Relaxed structures: CdGeO2

In CdGeO2, every Cd atom was replaced by Mg or Pb. Each began in the structure of CdGeO2, and the atoms and the lattice relaxed within its symmetry.

PbGeO2 (Pnma), held on the lattice of CdGeO2, relaxed in rev-vdW-DF2 (VASP):
{"group": "Pnma", "cell": {"a": 6.763, "b": 4.639, "c": 7.725}, "sites": [["Ge", "4c", 0.0883, 0.75, 0.3737], ["O", "4c", 0.079, 0.25, 0.4427], ["O", "4c", 0.1732, 0.25, 0.9839], ["Pb", "4c", 0.0923, 0.75, 0.8435]]}
